Relaxed structures: CrAsBr

In CrAsBr, one Br atom in 9 was replaced by S or Se. All runs used one cell of 27 atoms, in which the atoms and the lattice relaxed.

S substituting for Br in CrAsBr (P3m1), 1 in 9, spin-polarized, relaxed in rev-vdW-DF2 (VASP):
{"group": "R3m", "cell": {"a": 10.668, "c": 17.192}, "sites": [["As", "9b", 0.2138, 0.4276, 0.594], ["As", "9b", 0.2204, 0.4407, 0.9232], ["As", "9b", 0.2218, 0.1109, 0.5784], ["Br", "3a", 0, 0, 0.0903], ["Br", "3a", 0, 0, 0.4191], ["Br", "18c", 0.0008, 0.3277, 0.7529], ["Cr", "9b", 0.0921, 0.1843, 0.6633], ["Cr", "9b", 0.1071, 0.5535, 0.991], ["Cr", "9b", 0.1084, 0.2167, 0.9908], ["S", "3a", 0, 0, 0.751]]}

Se substituting for Br in CrAsBr (P3m1), 1 in 9, spin-polarized, relaxed in rev-vdW-DF2 (VASP):
{"group": "R3m", "cell": {"a": 10.691, "c": 17.197}, "sites": [["As", "9b", 0.2142, 0.4284, 0.5935], ["As", "9b", 0.2205, 0.441, 0.9226], ["As", "9b", 0.2214, 0.1107, 0.579], ["Br", "3a", 0, 0, 0.0897], ["Br", "3a", 0, 0, 0.4187], ["Br", "18c", 0.0009, 0.329, 0.7523], ["Cr", "9b", 0.0936, 0.1872, 0.6631], ["Cr", "9b", 0.1076, 0.5538, 0.9903], ["Cr", "9b", 0.1087, 0.2173, 0.9904], ["Se", "3a", 0, 0, 0.7607]]}
